Relaxed structures: La3Pt2In3

Films of La3Pt2In3 with (10-10) faces were cut to different thicknesses. Each has the bulk's composition, and bare surfaces. Indices refer to the conventional cell of the ordered crystal (P-62m). The in-plane lattice was held at the bulk's, and all atoms relaxed.

The (10-10) surface of La3Pt2In3 (P-62m), 6.7 Å film, relaxed in r2SCAN:
8
Lattice="7.8927 0 0 0 3.926 0 0 0 18.6369" pbc="T T F"
La 5.783 0 6.678
In 2.756 1.963 6.811
Pt 0.015 1.963 7.317
La 0.828 0 9.318
In 5.741 1.963 9.318
Pt 0.015 1.963 11.319
In 2.756 1.963 11.826
La 5.783 0 11.959

The (10-10) surface of La3Pt2In3 (P-62m), 6.7 Å film, relaxed in PBEsol:
8
Lattice="7.7751 0 0 0 3.8937 0 0 0 18.6369" pbc="T T F"
La 5.706 0 6.684
In 2.816 1.947 7.19
Pt 7.758 1.947 7.316
La 0.736 0 9.318
In 5.579 1.947 9.318
Pt 7.758 1.947 11.321
In 2.816 1.947 11.446
La 5.706 0 11.953

The (10-10) surface of La3Pt2In3 (P-62m), 13.5 Å film, relaxed in r2SCAN:
16
Lattice="7.8927 0 0 0 3.926 0 0 0 25.3761" pbc="T T F"
La 5.805 0 6.609
Pt 7.889 1.963 7.225
In 2.889 1.963 7.267
La 0.656 0 9.311
In 5.673 1.963 9.295
In 3.03 1.963 10.835
Pt 0.034 1.963 11.554
La 5.594 0 12.093
La 1.648 0 13.283
Pt 3.981 1.963 13.822
In 6.976 1.963 14.541
La 4.602 0 16.065
In 1.727 1.963 16.081
In 6.836 1.963 18.109
Pt 3.943 1.963 18.151
La 1.858 0 18.767

The (10-10) surface of La3Pt2In3 (P-62m), 13.5 Å film, relaxed in PBEsol:
16
Lattice="7.7751 0 0 0 3.8937 0 0 0 25.3761" pbc="T T F"
La 5.742 0 6.665
Pt 0.004 1.947 7.299
In 2.871 1.947 7.384
In 5.592 1.947 9.328
La 0.643 0 9.368
In 2.97 1.947 10.878
Pt 0.012 1.947 11.572
La 5.492 0 12.093
La 1.604 0 13.283
Pt 3.9 1.947 13.804
In 6.857 1.947 14.498
La 4.531 0 16.008
In 1.704 1.947 16.048
In 6.758 1.947 17.993
Pt 3.892 1.947 18.077
La 1.854 0 18.711

The (10-10) surface of La3Pt2In3 (P-62m), 20.2 Å film, relaxed in r2SCAN:
24
Lattice="7.8927 0 0 0 3.926 0 0 0 32.1153" pbc="T T F"
La 5.765 0 6.574
In 2.865 1.963 7.187
Pt 7.857 1.963 7.182
La 0.664 0 9.251
In 5.704 1.963 9.269
In 3.042 1.963 10.757
Pt 0.027 1.963 11.49
La 5.601 0 12.066
La 1.669 0 13.209
Pt 3.973 1.963 13.777
In 6.998 1.963 14.482
La 4.594 0 16.058
In 1.789 1.963 16.058
In 6.998 1.963 17.633
Pt 3.973 1.963 18.338
La 1.669 0 18.906
La 5.601 0 20.049
Pt 0.027 1.963 20.625
In 3.042 1.963 21.358
In 5.704 1.963 22.847
La 0.664 0 22.864
In 2.865 1.963 24.928
Pt 7.857 1.963 24.933
La 5.765 0 25.542

The (10-10) surface of La3Pt2In3 (P-62m), 20.2 Å film, relaxed in PBEsol:
24
Lattice="7.7751 0 0 0 3.8937 0 0 0 32.1153" pbc="T T F"
La 5.712 0 6.682
Pt 7.756 1.947 7.304
In 2.857 1.947 7.378
La 0.651 0 9.361
In 5.619 1.947 9.352
In 2.982 1.947 10.853
Pt 0.015 1.947 11.567
La 5.5 0 12.117
La 1.631 0 13.26
Pt 3.901 1.947 13.816
In 6.877 1.947 14.488
La 4.527 0 16.058
In 1.774 1.947 16.058
In 6.877 1.947 17.627
Pt 3.901 1.947 18.299
La 1.631 0 18.855
La 5.5 0 19.998
Pt 0.015 1.947 20.549
In 2.982 1.947 21.262
La 0.651 0 22.754
In 5.619 1.947 22.763
In 2.857 1.947 24.737
Pt 7.756 1.947 24.811
La 5.712 0 25.433
